Relaxed structures: Cu2GeS3

In Cu2GeS3, one S atom in 15 (next to 2 Cu and 2 Ge) was replaced by O, Br or Te. All runs used one cell of 30 atoms, in which the atoms and the lattice relaxed.

O substituting for S (next to 2 Cu and 2 Ge) in Cu2GeS3 (Imm2), 1 in 15, relaxed in r2SCAN:
30
Lattice="-5.5735 -5.5673 -2.6478 -5.5735 5.5673 -2.6478 7.4297 0 -5.2919" pbc="T T T"
S -1.829 0 -9.307
Cu -1.861 -1.878 -7.99
Cu -1.861 1.878 -7.99
S 3.646 -1.837 -6.651
S 3.646 1.837 -6.651
S -3.692 -1.864 -6.648
S -0.029 -1.869 -6.643
S -3.692 1.864 -6.648
S -0.029 1.869 -6.643
Ge -3.48 0 -5.46
Ge -0.236 0 -5.46
Ge -7.359 0 -5.448
Ge 3.644 0 -5.41
Cu -3.683 -3.721 -5.332
Cu 0.016 -3.707 -5.286
Cu -3.683 3.721 -5.332
Cu 0.016 3.707 -5.286
O -1.857 0 -4.626
S -5.511 -3.705 -3.975
S -1.848 -3.694 -3.99
S -5.47 0 -4.047
S 1.741 0 -4.024
S 5.547 0 -3.997
S -5.511 3.705 -3.975
S -1.848 3.694 -3.99
Cu -5.628 -1.822 -2.683
Cu -5.628 1.822 -2.683
Cu -1.855 -2.221 -2.311
Cu -1.855 2.221 -2.311
Ge 0 0 -0.123

O substituting for S (next to 2 Cu and 2 Ge) in Cu2GeS3 (Imm2), 1 in 15, relaxed in PBEsol:
30
Lattice="-5.5725 -5.532 -2.6135 -5.5725 5.532 -2.6135 7.4312 0 -5.2294" pbc="T T T"
S -1.826 0 -9.169
Cu -1.856 -1.867 -7.885
Cu -1.856 1.867 -7.885
S -3.689 -1.869 -6.585
S -0.024 -1.876 -6.578
S 3.645 -1.845 -6.591
S 3.645 1.845 -6.591
S -3.689 1.869 -6.585
S -0.024 1.876 -6.578
Ge -7.362 0 -5.372
Ge -3.478 0 -5.371
Ge -0.227 0 -5.376
Cu -3.682 -3.692 -5.263
Ge 3.648 0 -5.336
Cu -3.682 3.692 -5.263
Cu 0.018 -3.683 -5.218
Cu 0.018 3.683 -5.218
O -1.849 0 -4.523
S -1.848 -3.649 -3.965
S -5.471 0 -3.979
S 1.743 0 -3.954
S -1.848 3.649 -3.965
S -5.509 -3.662 -3.947
S 5.549 0 -3.925
S -5.509 3.662 -3.947
Cu -5.63 -1.816 -2.649
Cu -5.63 1.816 -2.649
Cu -1.857 -2.208 -2.284
Cu -1.857 2.208 -2.284
Ge 0 0 -0.112

Br substituting for S (next to 2 Cu and 2 Ge) in Cu2GeS3 (Imm2), 1 in 15, relaxed in r2SCAN:
30
Lattice="-5.8124 -5.5677 -2.6266 -5.8124 5.5677 -2.6266 7.7367 0 -5.2254" pbc="T T T"
S -1.959 0 -9.242
Cu -1.928 -1.823 -7.804
Cu -1.928 1.823 -7.804
S -3.918 -1.879 -6.659
S -3.918 1.879 -6.659
S 3.838 -1.894 -6.552
S 0.018 -1.827 -6.631
S 0.018 1.827 -6.631
S 3.838 1.894 -6.552
Ge -4.209 0 -5.54
Ge -7.826 0 -5.446
Ge 3.977 0 -5.38
Cu -3.815 -3.698 -5.278
Cu -0.012 -3.664 -5.298
Ge 0.127 0 -5.258
Cu -3.815 3.698 -5.278
Cu -0.012 3.664 -5.298
S -5.732 -3.708 -4.023
S -1.91 -3.693 -3.999
S -5.953 0 -4.019
S 2.184 0 -3.992
S 5.879 0 -4.018
S -5.732 3.708 -4.023
S -1.91 3.693 -3.999
Br -2.412 0 -3.935
Cu -5.8 -1.868 -2.628
Cu -5.8 1.868 -2.628
Cu -1.915 -2.2 -2.307
Cu -1.915 2.2 -2.307
Ge 0.039 0 -0.176

Br substituting for S (next to 2 Cu and 2 Ge) in Cu2GeS3 (Imm2), 1 in 15, relaxed in PBEsol:
30
Lattice="-5.787 -5.53 -2.5912 -5.787 5.53 -2.5912 7.7068 0 -5.1636" pbc="T T T"
S -1.947 0 -9.093
Cu -1.929 -1.817 -7.723
Cu -1.929 1.817 -7.723
S -3.885 -1.894 -6.58
S 0.005 -1.854 -6.563
S -3.885 1.894 -6.58
S 0.005 1.854 -6.563
S 3.819 -1.892 -6.498
S 3.819 1.892 -6.498
Ge -4.167 0 -5.456
Ge -7.783 0 -5.355
Ge 3.95 0 -5.304
Cu -3.812 -3.681 -5.191
Cu -0.006 -3.657 -5.202
Ge 0.146 0 -5.249
Cu -3.812 3.681 -5.191
Cu -0.006 3.657 -5.202
S -5.719 -3.662 -3.974
S -1.906 -3.651 -3.963
S -5.719 3.662 -3.974
S -1.906 3.651 -3.963
S -5.904 0 -3.926
Br -2.243 0 -3.902
S 2.122 0 -3.918
S 5.841 0 -3.929
Cu -5.782 -1.849 -2.589
Cu -5.782 1.849 -2.589
Cu -1.915 -2.138 -2.311
Cu -1.915 2.138 -2.311
Ge 0.03 0 -0.154

Te substituting for S (next to 2 Cu and 2 Ge) in Cu2GeS3 (Imm2), 1 in 15, relaxed in r2SCAN:
30
Lattice="-5.6681 -5.5914 -2.6688 -5.6681 5.5914 -2.6688 7.5585 0 -5.3398" pbc="T T T"
S -1.892 0 -9.398
Cu -1.912 -1.836 -7.98
Cu -1.912 1.836 -7.98
S -3.833 -1.888 -6.758
S 0.023 -1.874 -6.772
S -3.833 1.888 -6.758
S 0.023 1.874 -6.772
S 3.746 -1.892 -6.655
S 3.746 1.892 -6.655
Ge -3.898 0 -5.594
Ge 0.104 0 -5.589
Ge -7.59 0 -5.526
Ge 3.81 0 -5.491
Cu -3.76 -3.72 -5.374
Cu -0.032 -3.706 -5.398
Cu -3.76 3.72 -5.374
Cu -0.032 3.706 -5.398
S -5.722 0 -4.094
S 1.943 0 -4.08
S 5.674 0 -4.065
S -5.598 -3.705 -4.008
S -1.89 -3.729 -4.043
S -5.598 3.705 -4.008
S -1.89 3.729 -4.043
Te -1.896 0 -3.915
Cu -5.638 -1.836 -2.694
Cu -5.638 1.836 -2.694
Cu -1.878 -2.099 -2.464
Cu -1.878 2.099 -2.464
Ge 0.017 0 -0.158

Te substituting for S (next to 2 Cu and 2 Ge) in Cu2GeS3 (Imm2), 1 in 15, relaxed in PBEsol:
30
Lattice="-5.6518 -5.555 -2.6395 -5.6518 5.555 -2.6395 7.5361 0 -5.28" pbc="T T T"
S -1.887 0 -9.269
Cu -1.906 -1.821 -7.892
Cu -1.906 1.821 -7.892
S -3.818 -1.901 -6.7
S 0.018 -1.886 -6.714
S -3.818 1.901 -6.7
S 0.018 1.886 -6.714
S 3.73 -1.903 -6.599
S 3.73 1.903 -6.599
Ge -7.567 0 -5.463
Ge -3.888 0 -5.532
Ge 0.105 0 -5.527
Ge 3.799 0 -5.425
Cu -3.748 -3.699 -5.311
Cu -0.03 -3.683 -5.331
Cu -3.748 3.699 -5.311
Cu -0.03 3.683 -5.331
S -5.58 -3.659 -3.983
S -1.884 -3.68 -4.017
S -5.702 0 -4.022
S 1.934 0 -4.007
S 5.656 0 -3.989
S -5.58 3.659 -3.983
S -1.884 3.68 -4.017
Te -1.892 0 -3.853
Cu -5.625 -1.824 -2.661
Cu -5.625 1.824 -2.661
Cu -1.873 -2.09 -2.429
Cu -1.873 2.09 -2.429
Ge 0.014 0 -0.151
